Trigonal In4Al2N3Sb3 from first principles

In4Al2N3Sb3 was built from In4Al2As3Sb3 (P3m1; itself made from InSb by substitution) by replacing As by N.

VASP relaxed the cell in PBEsol, with PBE PAW potentials (N, Al, In_d, Sb), a 520 eV cutoff, Gaussian smearing of 0.1 eV. That geometry also served for LAK (VASP). A copy was also relaxed with the machine-learned potential PET-OMat-S.

Computing times, on virtual CPUs of a shared server
Method | k-points | One run
PBEsol (VASP) | 9×9×2 | 3.1 min on 2 CPUs
LAK (VASP) | 9×9×2 | 16 min on 4 CPUs
HSE06 (VASP) | 5×5×1 | 6.1 min on 8 CPUs
PET-OMat-S | n/a | under 1 s on 1 CPU
One run is the wall time to compute the 12-atom cell from scratch, at fixed geometry with those k-points, plus any analysis of its bands, orbitals and charges, which differs between methods.

An atom moved by 1.0 Å as the cell relaxed, so its bonds may not be those that it was built with. A machine-learned potential finds that this structure, once disturbed, distorts and gains at least 93 meV per atom. The density of states is a broadened average over interpolated bands, and can be 20% or more from the value at the Fermi level itself.

data_In4Al2N3Sb3
_symmetry_space_group_name_H-M 'P3m1'
_symmetry_Int_Tables_number 156
_cell_length_a 3.915
_cell_length_b 3.915
_cell_length_c 20.072
_cell_angle_alpha 90
_cell_angle_beta 90
_cell_angle_gamma 120
loop_
_atom_site_label
_atom_site_fract_x
_atom_site_fract_y
_atom_site_fract_z
Al1 0.3333 0.6667 0.3184
Al2 0.6667 0.3333 0.7265
N1 0 0 0.0899
N2 0.6667 0.3333 0.8183
N3 0.3333 0.6667 0.9546
In1 0 0 0.9815
In2 0.6667 0.3333 0.1144
In3 0 0 0.5265
In4 0.3333 0.6667 0.8475
Sb1 0.6667 0.3333 0.2585
Sb2 0.3333 0.6667 0.4507
Sb3 0 0 0.6632

Property | PBEsol | PET-OMat-S | LAK
Formation energy (eV/atom) | 0.150 | 0.145 | n/a
Volume per atom (Å³) | 22.20 | 22.96 | n/a
Bulk modulus (GPa) | n/a | 55 | n/a
Density of states within 0.4 eV of E_F (states/eV per atom) | 0.21 | n/a | 0.16

It has no band gap in PBEsol.

At 0 K, PET-OMat-S finds it unstable, with imaginary vibration in a supercell of 48 atoms (down to 49i cm⁻¹). In PBEsol it is unstable against its elements.